Magnetic moments of La2Mn2GeO9 (C2/m)

The starting structure is that of La2Ti2SiO9 (C2/m), with Ti replaced by Mn, and Si replaced by Ge.

VASP relaxed the atoms and the lattice in PBE+U, with PBE PAW potentials (O, Mn_pv, Ge_d, La), a 520 eV cutoff, Gaussian smearing of 0.05 eV, U = 3.9 eV on Mn d and 4×4×3 k-points along the computed cell's own vectors. r2SCAN was run once at that geometry, with no U, from the same starting spins. The spins are collinear and spin–orbit coupling is left out, so no moment has an orbital part. An atom's moment is the part within a sphere round it, so the atoms' moments needn't add up to the cell's. In a test, such moments on V to Ni lay typically 0.2 to 0.4 μB from measured ordered moments. In a test, a search of spin orders like the one below ended with antiparallel spins for three in four known antiferromagnets, and with parallel ones for seven in eight ferromagnets.

Computing times, on virtual CPUs of a shared server
Method | k-points | Work | Runs | Total CPU time
PBE+U (VASP) | 4×4×3 | 1 cell of 28 atoms, relaxed | 4 | 5.5 h
r2SCAN (VASP) | 4×4×3 | 1 cell of 28 atoms, fixed geometry | 1 | 4.1 h
A total includes any relaxation, mostly from another method's geometry, and further runs for band edges, spin states, other properties or references, whose cells and meshes can differ.

The PBE+U formation energy is against the pure elements, each relaxed by the same method but with no U on Mn. It includes the fitted corrections of Wang et al. (2021) that the Materials Project uses: −0.687 eV for each O and −1.668 eV for each Mn. In a test on known compounds, such values lay typically 0.05 eV per atom from measured enthalpies, and over 0.18 in one case of ten. It doesn't show whether the crystal is stable against other compounds.

Net spin moment of the 28-atom cell: PBE+U gives 12.00 μB, r2SCAN gives 12.00 μB
Formation energy: PBE+U gives −2.697 eV/atom
Volume: PBE+U gives 12.59 Å³ per atom

In PBE+U the state given has parallel spins, and a gap at the computed k-points. Its spins started with sizes of 5 μB on Mn. The crystal was first relaxed from a start with parallel spins, and two other patterns of signs were then tried at that geometry. The first state is the one given. The nearest other had antiparallel spins that cancel, and lay 9 meV per atom of Mn above it. So small a difference leaves the true order open. The relaxation kept the symmetry of the atoms and their starting spins. Any distortions of under 0.02 Å were then averaged out.

The crystal is monoclinic (C2/m). Its 28-atom cell in fractional coordinates:
a, b, c = 9.069, 9.069, 7.548 Å; α, β, γ = 110.4°, 110.4°, 37.65°
O 0.3474 0.8808 0.0147
O 0.5773 0.1069 0.5294
O 0.3494 0.3494 0.2584
O 0.2418 0.2418 0.8647
O 0.5224 0.5224 0.1823
O 0.6506 0.6506 0.7416
O 0.0247 0.0247 0.1791
O 0.718 0.282 0.5
O 0.1069 0.5773 0.5294
O 0.6526 0.1192 0.9853
O 0.8808 0.3474 0.0147
O 0.4776 0.4776 0.8177
O 0.7582 0.7582 0.1353
O 0.4227 0.8931 0.4706
O 0.9753 0.9753 0.8209
O 0.282 0.718 0.5
O 0.8931 0.4227 0.4706
O 0.1192 0.6526 0.9853
Mn 0.2413 0.7587 0
Mn 0.4192 0.4192 0.5398
Mn 0.5808 0.5808 0.4602
Mn 0.7587 0.2413 0
Ge 0.3447 0.3447 0.0217
Ge 0.6553 0.6553 0.9783
La 0.2091 0.2091 0.3123
La 0.7909 0.7909 0.6877
La 0.1045 0.1045 0.6921
La 0.8955 0.8955 0.3079

Spin moments in μB, in the same order of atoms:
PBE+U: −0.03 −0.03 −0.03 −0.02 −0.08 −0.03 −0.10 −0.05 −0.03 −0.03 −0.03 −0.08 −0.02 −0.03 −0.10 −0.05 −0.03 −0.03 3.14 3.12 3.12 3.14 0.00 0.00 0.01 0.01 0.01 0.01
r2SCAN: 0.00 0.03 −0.01 −0.01 −0.01 −0.01 0.00 0.00 0.03 0.00 0.00 −0.01 −0.01 0.03 0.00 0.00 0.03 0.00 2.91 2.88 2.88 2.91 0.01 0.01 0.01 0.01 0.01 0.01